Relaxed structures: TiWSi4

Films of TiWSi4 with (110) faces were cut to different thicknesses. Each has the bulk's composition, and bare surfaces. Indices refer to the conventional cell of the ordered crystal (F222). The in-plane lattice was held at the bulk's, and all atoms relaxed.

The (110) surface of TiWSi4 (F222), 4.0 Å film, relaxed in PBEsol (VASP):
12
Lattice="8.5281 0 0 0 4.7111 0 0 0 16.314" pbc="T T F"
Si 4.867 2.251 6.444
Si 6.012 4.682 6.609
Ti 2.429 1.563 7.073
W 8.125 3.554 7.369
Si 8.526 1.183 8.031
Si 2.022 3.889 7.953
Si 4.262 0.079 8.283
Si 6.286 2.084 8.361
W 3.861 2.42 8.945
Ti 6.693 4.411 9.241
Si 1.748 1.291 9.705
Si 0.603 3.722 9.87

The (110) surface of TiWSi4 (F222), 6.1 Å film, relaxed in PBEsol (VASP):
18
Lattice="8.5281 0 0 0 4.7111 0 0 0 18.3339" pbc="T T F"
Si 4.419 2.404 6.422
Si 6.273 4.651 6.471
Ti 2.216 1.355 7.21
W 8.402 3.638 7.416
Si 4.278 0.051 7.823
Si 6.357 2.301 7.763
Si 0.019 1.281 8.404
Si 2.147 3.729 8.409
Ti 6.458 0.056 9.167
W 4.205 2.412 9.167
Si 2.147 1.095 9.925
Si 0.019 3.543 9.93
Si 4.278 0.062 10.511
Si 6.357 2.523 10.571
W 8.402 1.186 10.918
Ti 2.216 3.469 11.124
Si 6.273 0.173 11.863
Si 4.419 2.42 11.912

The (110) surface of TiWSi4 (F222), 8.1 Å film, relaxed in PBEsol (VASP):
24
Lattice="8.5281 0 0 0 4.7111 0 0 0 20.3539" pbc="T T F"
Si 4.209 2.551 6.522
Si 6.501 0.169 6.555
Ti 2.105 1.279 7.115
W 8.49 3.61 7.329
Si 4.326 0.118 7.711
Si 6.329 2.392 7.686
Si 8.494 1.271 8.364
Si 2.202 3.687 8.361
Ti 6.383 0.06 9.195
W 4.28 2.451 9.208
Si 2.123 1.15 9.723
Si 8.518 3.551 9.814
Si 4.254 0.123 10.54
Si 6.387 2.524 10.631
W 0.016 1.224 11.146
Ti 2.119 3.614 11.159
Si 4.23 2.404 11.989
Si 6.466 4.699 11.993
Si 0.062 3.557 12.642
Si 2.065 1.283 12.668
W 4.226 0.064 13.025
Ti 6.369 2.396 13.239
Si 8.473 1.123 13.832
Si 2.237 3.506 13.799
